Computed properties of RbAgSi2 (P4/mmm)

RbAgSi2 was built from RbAgC2 (P4/mmm) by replacing C by Si.

How was it computed?
Our DFT code relaxed the cell in r2SCAN, with our DFT code's soft PAW datasets, plane waves to 500 eV, Gaussian smearing of 0.02 eV. That geometry also served for the hybrid HSE06 (VASP). A copy was also relaxed with PBEsol (our DFT code).

Computing times, on virtual CPUs of a shared AMD EPYC server
Method | k-points | One run
r2SCAN (our DFT code) | 5×5×5 | 25 s on 1 CPU
PBEsol (our DFT code) | 5×5×5 | 14 s on 1 CPU
r2SCAN+D3(BJ) (our DFT code) | 5×5×5 | 18 s on 1 CPU
TASK (GPAW) | 5×5×5 | not given
TASK (VASP) | 5×5×5 | not given
HSE06 (VASP) | 3×3×3 | not given
One run is the wall time to compute the 4-atom cell from scratch, at fixed geometry with those k-points, plus any analysis of its bands, orbitals and charges, which differs between methods.

Where are the atoms?
data_RbAgSi2
_symmetry_space_group_name_H-M 'P4/mmm'
_symmetry_Int_Tables_number 123
_cell_length_a 5.214
_cell_length_b 5.214
_cell_length_c 6.832
_cell_angle_alpha 90
_cell_angle_beta 90
_cell_angle_gamma 90
loop_
_atom_site_label
_atom_site_fract_x
_atom_site_fract_y
_atom_site_fract_z
Si1 0.5 0.5 0.1516
Rb1 0 0 0
Ag1 0.5 0.5 0.5

What does the calculation predict?
Property | Method and value
Band gap (eV) | r2SCAN gives 0.70, HSE06 gives 1.09, PBEsol gives 0.48
Formation energy (eV/atom) | r2SCAN gives 0.509, PBEsol gives 0.580
Volume per atom (Å³) | r2SCAN gives 46.44, PBEsol gives 44.93
Harmonic-mean electron mass (m_e) | r2SCAN gives 0.517, PBEsol gives 0.536
Harmonic-mean hole mass (m_e) | r2SCAN gives 0.63, PBEsol gives 0.57
Highest TO phonon at Γ (cm⁻¹) | r2SCAN gives 696, PBEsol gives 682

In r2SCAN the gap is indirect; the valence edge is mainly Si p. The machine-learned potential SevenNet-0 disagrees on the volume per atom, giving 39.78 Å³.

What is known of its stability?
At 0 K, r2SCAN finds no imaginary vibration at the zone centre, though PBEsol finds almost no stiffness against one strain. In r2SCAN it is unstable against its elements.